Monoclinic Y3Sb3V2O14 from first principles

The starting structure is that of Y3Mn2Sb3O14 (R-3m), with Mn replaced by V.

Method
VASP relaxed the atoms and the lattice in PBE+U, with PBE PAW potentials (O, V_pv, Y_sv, Sb), a 520 eV cutoff, Gaussian smearing of 0.05 eV, U = 3.25 eV on V d and 4×4×4 k-points along the computed cell's own vectors. r2SCAN was run once at that geometry, with no U, from the same starting spins. The spins are collinear and spin–orbit coupling is left out, so no moment has an orbital part. An atom's moment is the part within a sphere round it, so the atoms' moments needn't add up to the cell's. In a test, such moments on V to Ni lay typically 0.2 to 0.4 μB from measured ordered moments. In a test, a search of spin orders like the one below ended with antiparallel spins for three in four known antiferromagnets, and with parallel ones for seven in eight ferromagnets.

Computing times, on virtual CPUs of a shared server
Method | k-points | Work | Runs | Total CPU time
PBE+U (VASP) | 4×4×4 | 1 cell of 22 atoms, relaxed | 22 | 14 h
r2SCAN (VASP) | 4×4×4 | 1 cell of 22 atoms, fixed geometry | 1 | 89 min
A total includes any relaxation, mostly from another method's geometry, and further runs for band edges, spin states, other properties or references, whose cells and meshes can differ.

In a metal, r2SCAN tends to overstate moments. The PBE+U formation energy is against the pure elements, each relaxed by the same method but with no U on V. It includes the fitted corrections of Wang et al. (2021) that the Materials Project uses: −0.687 eV for each O and −1.700 eV for each V. In a test on known compounds, such values lay typically 0.05 eV per atom from measured enthalpies, and over 0.18 in one case of ten. It doesn't show whether the crystal is stable against other compounds.

Structure
The crystal is monoclinic, C2 (No. 5), with a = 12.432 Å, b = 7.430 Å, c = 7.253 Å, β = 123.2°. These and the sites are of the conventional cell, and the computed one has 22 atoms.

Element | Site | Position | Spin moment in PBE+U (μB) | Spin moment in r2SCAN (μB)
O | 4c | 0.1220, 0.9965, 0.3777 | 0.01 | 0.02
O | 4c | 0.3234, 0.5041, 0.0766 | 0.00 | 0.00
O | 4c | 0.1228, 0.3022, 0.6769 | 0.00 | −0.01
O | 4c | 0.3822, 0.2143, 0.3272 | −0.01 | −0.01
O | 4c | 0.0943, 0.5036, 0.3534 | 0.00 | 0.00
O | 4c | 0.1295, 0.7240, 0.0927 | 0.01 | 0.00
O | 4c | 0.1299, 0.2788, 0.0975 | 0.00 | 0.00
V | 2b | 0, 0.9611, 1/2 | 2.72 | 2.65
V | 2a | 0, 0.5017, 0 | −2.62 | −2.51
Y | 2a | 0, 0.0002, 0 | 0.00 | 0.00
Y | 4c | 0.2470, 0.2505, 0.5031 | 0.00 | 0.00
Sb | 2b | 0, 0.5025, 1/2 | −0.02 | −0.02
Sb | 4c | 0.2493, 0.2541, 0.0002 | −0.02 | −0.02

Results
Property | Method and value
Net spin moment of the 22-atom cell | PBE+U gives 0.03 μB, r2SCAN gives 0.05 μB
Formation energy | PBE+U gives −2.737 eV/atom
Volume | PBE+U gives 12.74 Å³ per atom

In PBE+U the state given has antiparallel spins that cancel, and no gap or one of under 0.1 eV. Its spins started with sizes of 3 μB on V. The crystal was first relaxed from a start with parallel spins, and one other pattern of signs was then tried at that geometry. That lay 4 meV per atom of V below the first state, so it was relaxed in its turn and was taken further. The first had parallel spins, with a net moment of 5.69 μB for this cell. So small a difference leaves the true order open. While the symmetry was kept, the lowest of these states had partly filled d levels and no gap. So it was relaxed again with no symmetry, which lets the d orbitals fill otherwise. That lowered it by 32 meV per atom, and gave the structure and values here. The orders weren't compared again. Any distortions of under 0.02 Å were then averaged out. The crystal started in the space group R-3m and ended in C2. That change may belong to this one state at 0 K, and need not be seen in a sample.